Relaxed structures: BaPd2As2

The crystal structure of BaPd2As2 at 3 GPa was changed from I4/mmm to P4/mmm or C2/m. The composition was held, and the atoms and the lattice relaxed at 3 GPa within each structure's symmetry.

BaPd2As2 (I4/mmm), at 3 GPa, relaxed in r2SCAN (our DFT code):
{"group": "I4/mmm", "cell": {"a": 4.456, "c": 10.347}, "sites": [["As", "4e", 0, 0, 0.3724], ["Ba", "2a", 0, 0, 0], ["Pd", "4d", 0, 0.5, 0.25]]}

BaPd2As2 (I4/mmm), at 3 GPa, relaxed in optPBE-vdW (VASP):
{"group": "I4/mmm", "cell": {"a": 4.506, "c": 10.466}, "sites": [["As", "4e", 0, 0, 0.3719], ["Ba", "2a", 0, 0, 0], ["Pd", "4d", 0, 0.5, 0.25]]}

BaPd2As2 (I4/mmm), at 3 GPa, relaxed in WC (SIESTA):
{"group": "I4/mmm", "cell": {"a": 4.439, "c": 10.307}, "sites": [["As", "4e", 0, 0, 0.3724], ["Ba", "2a", 0, 0, 0], ["Pd", "4d", 0, 0.5, 0.25]]}

BaPd2As2 (P4/mmm), at 3 GPa, relaxed in r2SCAN (our DFT code):
{"group": "P4/mmm", "cell": {"a": 4.329, "c": 5.684}, "sites": [["As", "2h", 0.5, 0.5, 0.2653], ["Ba", "1a", 0, 0, 0], ["Pd", "2e", 0, 0.5, 0.5]]}

BaPd2As2 (P4/mmm), at 3 GPa, relaxed in PBEsol (our DFT code):
{"group": "P4/mmm", "cell": {"a": 4.285, "c": 5.506}, "sites": [["As", "2h", 0.5, 0.5, 0.2526], ["Ba", "1a", 0, 0, 0], ["Pd", "2e", 0, 0.5, 0.5]]}

BaPd2As2 (P4/mmm), at 3 GPa, relaxed in optPBE-vdW (VASP):
{"group": "P4/mmm", "cell": {"a": 4.381, "c": 5.64}, "sites": [["As", "2h", 0.5, 0.5, 0.2555], ["Ba", "1a", 0, 0, 0], ["Pd", "2e", 0, 0.5, 0.5]]}

BaPd2As2 (P4/mmm), at 3 GPa, relaxed in WC (SIESTA):
{"group": "P4/mmm", "cell": {"a": 4.321, "c": 5.498}, "sites": [["As", "2h", 0.5, 0.5, 0.2474], ["Ba", "1a", 0, 0, 0], ["Pd", "2e", 0, 0.5, 0.5]]}

BaPd2As2 (C2/m), at 3 GPa, relaxed in r2SCAN (our DFT code):
{"group": "C2/m", "cell": {"a": 6.329, "b": 6.338, "c": 10.714, "beta": 107.12}, "sites": [["As", "4g", 0, 0.2502, 0], ["As", "4i", 0.0666, 0, 0.6343], ["Ba", "4i", 0.1239, 0.5, 0.7476], ["Pd", "4f", 0.25, 0.25, 0.5], ["Pd", "4i", 0.1945, 0, 0.8882]]}

BaPd2As2 (C2/m), at 3 GPa, relaxed in PBEsol (our DFT code):
{"group": "C2/m", "cell": {"a": 6.228, "b": 6.235, "c": 10.67, "beta": 106.93}, "sites": [["As", "4g", 0, 0.2499, 0], ["As", "4i", 0.0672, 0, 0.6351], ["Ba", "4i", 0.1239, 0.5, 0.7475], ["Pd", "4f", 0.25, 0.25, 0.5], ["Pd", "4i", 0.1923, 0, 0.8835]]}

BaPd2As2 (C2/m), at 3 GPa, relaxed in optPBE-vdW (VASP):
{"group": "C2/m", "cell": {"a": 6.373, "b": 6.384, "c": 10.873, "beta": 107.0}, "sites": [["As", "4g", 0, 0.2497, 0], ["As", "4i", 0.0673, 0, 0.6353], ["Ba", "4i", 0.1234, 0.5, 0.7464], ["Pd", "4f", 0.25, 0.25, 0.5], ["Pd", "4i", 0.193, 0, 0.8843]]}

BaPd2As2 (C2/m), at 3 GPa, relaxed in WC (SIESTA):
{"group": "C2/m", "cell": {"a": 6.275, "b": 6.283, "c": 10.747, "beta": 106.94}, "sites": [["As", "4g", 0, 0.2497, 0], ["As", "4i", 0.0676, 0, 0.636], ["Ba", "4i", 0.1234, 0.5, 0.7466], ["Pd", "4f", 0.25, 0.25, 0.5], ["Pd", "4i", 0.1923, 0, 0.8831]]}
